Triclinic Si2Sb2TeS5 from first principles

This crystal was derived from SiSbTe3 (R-3) by replacing 83.3% of the Te by S in an ordered pattern.

VASP relaxed the cell in rev-vdW-DF2, with PBE PAW potentials (Si, S, Sb, Te), a 370 eV cutoff, Gaussian smearing of 0.02 eV. That geometry also served for the hybrid HSE06+D3(BJ) (VASP). A copy was also relaxed with r2SCAN+D3(BJ) (VASP).

Computing times, on virtual CPUs of a shared Intel Xeon server
Method | k-points | One run
rev-vdW-DF2 (VASP) | 4×4×4 | 2.5 min on 6 CPUs
r2SCAN+D3(BJ) (VASP) | 4×4×4 | 3.5 min on 2 CPUs
HSEsol (VASP) | 2×2×2 | 6.5 min on 1 CPU
HSE06+D3(BJ) (VASP) | 2×2×2 | 6.9 min on 1 CPU
One run is the wall time to compute the 10-atom cell from scratch, at fixed geometry with those k-points, plus any analysis of its bands, orbitals and charges, which differs between methods.

Spin-orbit coupling is left out of the properties listed below, though the crystal holds Sb and Te. The formation energy's elemental references include the S8 molecule. Optical values are for the mean permittivity over polarisations, from direct transitions, broadened by 0.1 eV or more, and lack excitons, local fields and phonons. They have a k-mesh of their own (6×6×6), which can leave them a few per cent off. For HSE06+D3(BJ) they come from its own bands, often on a coarser mesh. The onset of absorption is not the band gap. In tests on known crystals, it was typically 23% too low in PBEsol and 8% too low in r2SCAN, but 9% too high with the hybrid HSE06.

data_Si2Sb2TeS5
_symmetry_space_group_name_H-M 'P1'
_symmetry_Int_Tables_number 1
_cell_length_a 6.519
_cell_length_b 6.589
_cell_length_c 7.619
_cell_angle_alpha 90.22
_cell_angle_beta 114.63
_cell_angle_gamma 119.62
loop_
_atom_site_label
_atom_site_fract_x
_atom_site_fract_y
_atom_site_fract_z
Si1 0.1093 0.5344 0.6697
Si2 0.8878 0.4487 0.3279
Sb1 0.6587 0.8326 0.49
Sb2 0.3288 0.1678 0.4929
S1 0.8304 0.1007 0.2389
Te1 0.2024 0.939 0.8101
S2 0.5151 0.4269 0.2324
S3 0.4879 0.5701 0.7516
S4 0.1331 0.7255 0.2289
S5 0.8466 0.2543 0.7576

Its rev-vdW-DF2 energy of mixing from SiSbTe3 and SiSbS3 in the R-3 structure is +7 meV/atom.

Property | rev-vdW-DF2 | HSE06+D3(BJ) | r2SCAN+D3(BJ)
Band gap (eV) | 0.87 | 1.37 | 1.09
Formation energy (eV/atom) | −0.430 | n/a | −0.435
Volume per atom (Å³) | 24.93 | n/a | 24.97
Onset of strong absorption (10 per μm), in eV | 1.69 | 2.21 | 1.91

In rev-vdW-DF2 the valence edge is mainly S p.